Crystal record: Eu2Y3Co5Ga (Cmcm)

The starting structure is that of Y5Co5Ga (Cmcm), with the Y on one of its sites replaced by Eu.

VASP relaxed the atoms and the lattice in PBE+U, with PBE PAW potentials (Co, Ga_d, Y_sv, Eu), a 520 eV cutoff, Gaussian smearing of 0.1 eV, U = 6 eV on Eu f and 7×7×1 k-points along the computed cell's own vectors. The spins are collinear and spin–orbit coupling is left out, so no moment has an orbital part. An atom's moment is the part within a sphere round it, so the atoms' moments needn't add up to the cell's. In a test, such moments on V to Ni lay typically 0.2 to 0.4 μB from measured ordered moments. In a test, a search of spin orders like the one below ended with antiparallel spins for three in four known antiferromagnets, and with parallel ones for seven in eight ferromagnets.

Computing times, on virtual CPUs of a shared Intel Xeon server
Method | k-points | Work | Runs | Total CPU time
PBE+U (VASP) | 7×7×1 | 1 cell of 22 atoms, relaxed | 5 | 86 h
A total includes any relaxation, mostly from another method's geometry, and further runs for band edges, spin states, other properties or references, whose cells and meshes can differ.

The PBE+U formation energy is against the pure elements, each relaxed by the same method, and has no fitted corrections. In a test on known compounds, such values lay typically 0.05 eV per atom from measured enthalpies, and over 0.18 in one case of ten. It doesn't show whether the crystal is stable against other compounds.

The crystal is orthorhombic (Cmcm). Its 22-atom cell in JSON:
{"lattice_angstrom": [[2.071, -5.3771, 0.0], [2.071, 5.3771, 0.0], [0.0, 0.0, 20.5754]], "species": ["Co", "Co", "Co", "Co", "Co", "Co", "Co", "Co", "Co", "Co", "Ga", "Ga", "Y", "Y", "Y", "Y", "Y", "Y", "Eu", "Eu", "Eu", "Eu"], "fractional": [[0.3383, 0.6617, 0.1554], [0.5557, 0.4443, 0.9418], [0.4408, 0.5592, 0.25], [0.4443, 0.5557, 0.4418], [0.5592, 0.4408, 0.75], [0.4443, 0.5557, 0.0582], [0.6617, 0.3383, 0.8446], [0.6617, 0.3383, 0.6554], [0.5557, 0.4443, 0.5582], [0.3383, 0.6617, 0.3446], [0.0, 0.0, 0.0], [0.0, 0.0, 0.5], [0.2579, 0.7421, 0.75], [0.0169, 0.9831, 0.3428], [0.7421, 0.2579, 0.25], [0.9831, 0.0169, 0.8428], [0.0169, 0.9831, 0.1572], [0.9831, 0.0169, 0.6572], [0.2745, 0.7255, 0.5682], [0.7255, 0.2745, 0.0682], [0.7255, 0.2745, 0.4318], [0.2745, 0.7255, 0.9318]]}

Spin moments in μB, in the same order of atoms:
PBE+U: −0.87 −0.89 −0.73 −0.89 −0.73 −0.89 −0.87 −0.87 −0.89 −0.87 0.05 0.05 0.20 0.20 0.20 0.20 0.20 0.20 6.77 6.77 6.77 6.77

Net spin moment of the 22-atom cell: PBE+U gives 22.76 μB
Formation energy: PBE+U gives −0.135 eV/atom
Volume: PBE+U gives 20.83 Å³ per atom

In PBE+U the state given has antiparallel spins that don't cancel, and no gap or one of under 0.1 eV. Its spins started with sizes of 2.5 μB on Co and 7 μB on Eu. The crystal was first relaxed from a start with the spin of Eu opposed to those of the 3d metals, and two other patterns of signs were then tried at that geometry. The first state is the one given. The nearest other had parallel spins, with a net moment of 33.77 μB for this cell, and lay 16 meV per atom of Co or Eu above it. An order that wasn't tried may lie lower. The relaxation kept the symmetry of the atoms and their starting spins. Any distortions of under 0.02 Å were then averaged out.